Trigonal CdBe2ZnS4 from first principles

CdBe2ZnS4 was built from CdHg2ZnS4 (P3m1; itself made from ZnS by substitution) by replacing Hg by Be.

Method
VASP relaxed the cell in PBEsol, with PBE PAW potentials (Be, S, Zn, Cd), a 450 eV cutoff, Gaussian smearing of 0.02 eV. A copy was also relaxed with the hybrid HSE06 (VASP), the machine-learned potential SevenNet-l3i5 and LDA (GPAW).

Computing times, on virtual CPUs of a shared AMD EPYC server
Method | k-points | One run
PBEsol (VASP) | 8×8×2 | not given
LDA (GPAW) | 8×8×2 | 66 s on 2 CPUs
HSE06 (VASP) | 6×6×2 | not given
SevenNet-l3i5 | n/a | under 1 s on 1 CPU
One run is the wall time to compute the 8-atom cell from scratch, at fixed geometry with those k-points, plus any analysis of its bands, orbitals and charges, which differs between methods. Semilocal runs correct the energies, forces and stresses of HSE06 (VASP) for a coarse k-mesh, and a single run's time leaves them out.

The formation energy's elemental references include the S8 molecule. The HSE06 k-mesh is coarse, which can put its gap about 0.05 eV off.

Structure
The crystal is trigonal (P3m1). Its primitive cell in fractional coordinates:
a, b, c = 3.657, 3.657, 12.332 Å; α, β, γ = 90°, 90°, 120°
S 0 0 0.9589
S 0.6667 0.3333 0.3987
S 0.3333 0.6667 0.6999
S 0.3333 0.6667 0.1792
Zn 0 0 0.7723
Cd 0.3333 0.6667 0.4996
Be 0.6667 0.3333 0.231
Be 0.3333 0.6667 0.0104

Be has 4 S at 2.07 to 2.21 Å; Zn has 4 S at 2.29 to 2.30 Å; Cd has 4 S at 2.45 to 2.47 Å.

Stability
At 0 K, PBEsol finds no imaginary vibration at the zone centre.

Properties
Property | Method and value
Band gap (eV) | PBEsol gives 1.85, HSE06 gives 2.99, LDA gives 1.87
Formation energy (eV/atom) | PBEsol gives −0.804, HSE06 gives −0.888, SevenNet-l3i5 gives −0.796, LDA gives −0.905
Volume per atom (Å³) | PBEsol gives 17.85, HSE06 gives 18.25, SevenNet-l3i5 gives 18.41, LDA gives 17.29
Mean static permittivity | PBEsol gives 8.7
Bulk modulus (GPa) | PBEsol gives 78, SevenNet-l3i5 gives 75
Harmonic-mean electron mass (m_e) | PBEsol gives 0.269, HSE06 gives 0.307

In PBEsol the gap is direct; the valence edge is mainly S p.